Relaxed structures: Ga2Al3As5

In Ga2Al3As5, every As atom was replaced by P or Sb. Each began in the structure of Ga2Al3As5, and the atoms and the lattice relaxed within its symmetry.

Ga2Al3As5 (I-4m2), relaxed in PBE+D4 (CP2K):
{"group": "I-4m2", "cell": {"a": 4.015, "c": 28.281}, "sites": [["Al", "2a", 0, 0, 0], ["Al", "4e", 0, 0, 0.2002], ["As", "2c", 0, 0.5, 0.25], ["As", "4f", 0, 0.5, 0.0498], ["As", "4f", 0, 0.5, 0.6507], ["Ga", "4e", 0, 0, 0.3996]]}

Ga2Al3P5 (I-4m2), relaxed in PBE (VASP):
{"group": "I-4m2", "cell": {"a": 3.897, "c": 27.48}, "sites": [["Al", "2a", 0, 0, 0], ["Al", "4e", 0, 0, 0.2], ["Ga", "4e", 0, 0, 0.4], ["P", "2c", 0, 0.5, 0.25], ["P", "4f", 0, 0.5, 0.0497], ["P", "4f", 0, 0.5, 0.6503]]}

Ga2Al3P5 (I-4m2), relaxed in PBE+D4 (CP2K):
{"group": "I-4m2", "cell": {"a": 3.854, "c": 27.179}, "sites": [["Al", "2a", 0, 0, 0], ["Al", "4e", 0, 0, 0.2002], ["Ga", "4e", 0, 0, 0.3996], ["P", "2c", 0, 0.5, 0.25], ["P", "4f", 0, 0.5, 0.0498], ["P", "4f", 0, 0.5, 0.6506]]}

Ga2Al3Sb5 (I-4m2), relaxed in PBE (VASP):
{"group": "I-4m2", "cell": {"a": 4.409, "c": 31.041}, "sites": [["Al", "2a", 0, 0, 0], ["Al", "4e", 0, 0, 0.1999], ["Ga", "4e", 0, 0, 0.4001], ["Sb", "2c", 0, 0.5, 0.25], ["Sb", "4f", 0, 0.5, 0.05], ["Sb", "4f", 0, 0.5, 0.6499]]}

Ga2Al3Sb5 (I-4m2), relaxed in PBE+D4 (CP2K):
{"group": "I-4m2", "cell": {"a": 4.351, "c": 30.632}, "sites": [["Al", "2b", 0, 0, 0.5], ["Al", "4e", 0, 0, 0.3003], ["Ga", "4e", 0, 0, 0.0993], ["Sb", "2d", 0, 0.5, 0.75], ["Sb", "4f", 0, 0.5, 0.1496], ["Sb", "4f", 0, 0.5, 0.5496]]}

Ga2Al3P5 (I-4m2), held on the lattice of Ga2Al3As5, relaxed in PBE (VASP):
{"group": "I-4m2", "cell": {"a": 4.063, "c": 28.627}, "sites": [["Al", "2a", 0, 0, 0], ["Al", "4e", 0, 0, 0.2002], ["Ga", "4e", 0, 0, 0.3999], ["P", "2c", 0, 0.5, 0.25], ["P", "4f", 0, 0.5, 0.0496], ["P", "4f", 0, 0.5, 0.6506]]}

Ga2Al3P5 (I-4m2), held on the lattice of Ga2Al3As5, relaxed in PBE+D4 (CP2K):
{"group": "I-4m2", "cell": {"a": 4.015, "c": 28.281}, "sites": [["Al", "2a", 0, 0, 0], ["Al", "4e", 0, 0, 0.2002], ["Ga", "4e", 0, 0, 0.3996], ["P", "2c", 0, 0.5, 0.25], ["P", "4f", 0, 0.5, 0.0497], ["P", "4f", 0, 0.5, 0.6508]]}
